Relaxed structures: Mo2RuNiSi2

One point defect at a time was put into Mo2RuNiSi2: Si vacancy (10-fold site); Ru vacancy. The perfect cell has 24 atoms. Its lattice was held, and the atoms relaxed.

A neutral Si vacancy (10-fold site) in Mo2RuNiSi2 (R3m), 24-atom cell, spin-polarized, relaxed in r2SCAN:
{"group": "R3m", "cell": {"a": 8.061, "c": 19.558}, "sites": [["Mo", "3a", 0, 0, 0.3754], ["Mo", "3a", 0, 0, 0.8769], ["Mo", "9b", 0.0142, 0.5071, 0.8705], ["Mo", "9b", 0.1672, 0.3345, 0.7111], ["Ni", "3a", 0, 0, 0.498], ["Ni", "9b", 0.0167, 0.5083, 0.5017], ["Ru", "3a", 0, 0, 0.0009], ["Ru", "9b", 0.1667, 0.3334, 0.3326], ["Si", "3a", 0, 0, 0.6183], ["Si", "9b", 0.0033, 0.5016, 0.1285], ["Si", "9b", 0.1667, 0.3335, 0.9562]]}

A neutral Si vacancy (10-fold site) in Mo2RuNiSi2 (R3m), 24-atom cell, spin-polarized, relaxed in PBEsol:
{"group": "R3m", "cell": {"a": 7.993, "c": 19.545}, "sites": [["Mo", "3a", 0, 0, 0.3763], ["Mo", "3a", 0, 0, 0.8764], ["Mo", "9b", 0.0121, 0.506, 0.871], ["Mo", "9b", 0.1675, 0.335, 0.7115], ["Ni", "3a", 0, 0, 0.4987], ["Ni", "9b", 0.0127, 0.5063, 0.5016], ["Ru", "3a", 0, 0, 0.0003], ["Ru", "9b", 0.1667, 0.3334, 0.3327], ["Si", "3a", 0, 0, 0.6187], ["Si", "9b", 0.0021, 0.501, 0.1281], ["Si", "9b", 0.1672, 0.3343, 0.9554]]}

A neutral Ru vacancy in Mo2RuNiSi2 (R3m), 24-atom cell, spin-polarized, relaxed in r2SCAN:
{"group": "R3m", "cell": {"a": 8.061, "c": 19.558}, "sites": [["Mo", "3a", 0, 0, 0.3788], ["Mo", "3a", 0, 0, 0.9296], ["Mo", "9b", 0.1695, 0.3391, 0.2041], ["Mo", "9b", 0.1929, 0.3857, 0.699], ["Ni", "3a", 0, 0, 0.4992], ["Ni", "9b", 0.1703, 0.3406, 0.8328], ["Ru", "9b", 0.0019, 0.501, 0.999], ["Si", "3a", 0, 0, 0.1257], ["Si", "3a", 0, 0, 0.6234], ["Si", "9b", 0.1731, 0.3462, 0.4605], ["Si", "9b", 0.1743, 0.3486, 0.9524]]}

A neutral Ru vacancy in Mo2RuNiSi2 (R3m), 24-atom cell, spin-polarized, relaxed in PBEsol:
{"group": "R3m", "cell": {"a": 7.993, "c": 19.545}, "sites": [["Mo", "3a", 0, 0, 0.4261], ["Mo", "3a", 0, 0, 0.8791], ["Mo", "9b", 0.1695, 0.3389, 0.7045], ["Mo", "9b", 0.1928, 0.3856, 0.199], ["Ni", "3a", 0, 0, 0.9992], ["Ni", "9b", 0.1697, 0.3395, 0.3327], ["Ru", "9b", 0.0006, 0.5003, 0.4996], ["Si", "3a", 0, 0, 0.1225], ["Si", "3a", 0, 0, 0.6255], ["Si", "9b", 0.1737, 0.3474, 0.9607], ["Si", "9b", 0.1738, 0.3477, 0.4528]]}
